Relaxed structures: Sr4RhTaO8

Shear strain was applied to Sr4RhTaO8 between [100] and [010]. The strain is the decrease of the right angle between them, in hundredths of a radian. Indices refer to the conventional cell of the ordered crystal (C2/m). On the tetragonal axes of the simpler crystal in which Rh and Ta aren't told apart, [010] is of the type <100> and [100] is of the type <101>. Only the atoms relaxed in the strained cells.

Sr4RhTaO8 (C2/m), +2.25% shear strain between [100] and [010], relaxed in PBEsol:
{"group": "P-1", "cell": {"a": 3.985, "b": 6.806, "c": 7.834, "alpha": 106.63, "beta": 90.39, "gamma": 105.73}, "sites": [["O", "1d", 0.5, 0, 0], ["O", "1f", 0.5, 0, 0.5], ["O", "2i", 0.0023, 0.0072, 0.2544], ["O", "2i", 0.1511, 0.3181, 0.5857], ["O", "2i", 0.1627, 0.3315, 0.0806], ["Rh", "1a", 0, 0, 0], ["Sr", "2i", 0.3554, 0.7076, 0.699], ["Sr", "2i", 0.3562, 0.7132, 0.1591], ["Ta", "1b", 0, 0, 0.5]]}

Sr4RhTaO8 (C2/m), +4.5% shear strain between [100] and [010], relaxed in PBEsol:
{"group": "P-1", "cell": {"a": 3.986, "b": 6.764, "c": 7.835, "alpha": 106.63, "beta": 90.77, "gamma": 104.54}, "sites": [["O", "1d", 0.5, 0, 0], ["O", "1f", 0.5, 0, 0.5], ["O", "2i", 0.0012, 0.0073, 0.2544], ["O", "2i", 0.1431, 0.3182, 0.5859], ["O", "2i", 0.1596, 0.3315, 0.0806], ["Rh", "1a", 0, 0, 0], ["Sr", "2i", 0.3557, 0.7131, 0.1592], ["Sr", "2i", 0.3569, 0.7073, 0.6991], ["Ta", "1b", 0, 0, 0.5]]}

Sr4RhTaO8 (C2/m), +6.75% shear strain between [100] and [010], relaxed in PBEsol:
{"group": "P-1", "cell": {"a": 3.987, "b": 6.722, "c": 7.835, "alpha": 106.63, "beta": 91.16, "gamma": 103.34}, "sites": [["O", "1d", 0.5, 0, 0], ["O", "1f", 0.5, 0, 0.5], ["O", "2i", 0.0001, 0.0076, 0.2545], ["O", "2i", 0.1349, 0.3183, 0.5862], ["O", "2i", 0.1563, 0.3315, 0.0806], ["Rh", "1a", 0, 0, 0], ["Sr", "2i", 0.3552, 0.713, 0.1593], ["Sr", "2i", 0.3582, 0.7068, 0.6993], ["Ta", "1b", 0, 0, 0.5]]}
